Computed properties of TiV2Sn (P42/mmc)

The starting structure is a calculated one from the Open Quantum Materials Database.

Our DFT code relaxed the cell in r2SCAN, with our DFT code's soft PAW datasets, plane waves to 500 eV, Gaussian smearing of 0.1 eV. A copy was also relaxed with the machine-learned potential PET-MAD-S 1.6, the hybrid HSE06 (our DFT code) and the hybrid HISS (our DFT code).

Computing times, on virtual CPUs of a shared Intel Xeon server
Method | k-points | One run
r2SCAN (our DFT code) | 7×7×8 | 51 s on 1 CPU
r2SCAN (VASP) | 7×7×8 | not given
OFR2 (VASP) | 7×7×8 | not given
r2SCAN+SOC (our DFT code) | 7×7×8 | 81 s on 2 CPUs
HSE06 (our DFT code) | 7×7×8 | 58 s on 8 CPUs
HISS (our DFT code) | 7×7×8 | 49 s on 8 CPUs
PET-MAD-S 1.6 | n/a | under 1 s on 1 CPU
PBEsol+DMFT (w2dynamics) | 8×8×8 | not given
One run is the wall time to compute the 8-atom cell from scratch, at fixed geometry with those k-points, plus any analysis of its bands, orbitals and charges, which differs between methods. DMFT's k-points and times are for primitive cells, which can have fewer atoms, and one run covers its bands and all the iterations of its loop.

HSE06 tends to make a metal's bands too wide and its moments too large, so a GGA is often nearer to measurement. HISS tends to make a metal's bands too wide and its moments too large, so a GGA is often nearer to measurement. HISS is a doubly range-separated hybrid on PBE, with exact exchange only at middle range. The density of states is a broadened average over interpolated bands, and can be 20% or more from the value at the Fermi level itself.

The crystal is tetragonal (P42/mmc). Its primitive cell in extended XYZ format, in Å:
8
Lattice="5.0818 0 0 0 5.0818 0 0 0 4.9224" pbc="T T T"
Ti 0 0 1.231
Ti 0 0 3.692
V 1.344 2.541 2.461
V 3.738 2.541 2.461
V 2.541 1.344 0
V 2.541 3.738 0
Sn 0 2.541 0
Sn 2.541 0 2.461

Property | r2SCAN | PET-MAD-S 1.6 | HSE06 | HISS
Formation energy (eV/atom) | −0.136 | −0.156 | −0.145 | n/a
Density of states within 0.4 eV of E_F (states/eV per atom) | 1.34 | n/a | 0.77 | 0.75

At 0 K, PBEsol in our DFT code finds it unstable against strain.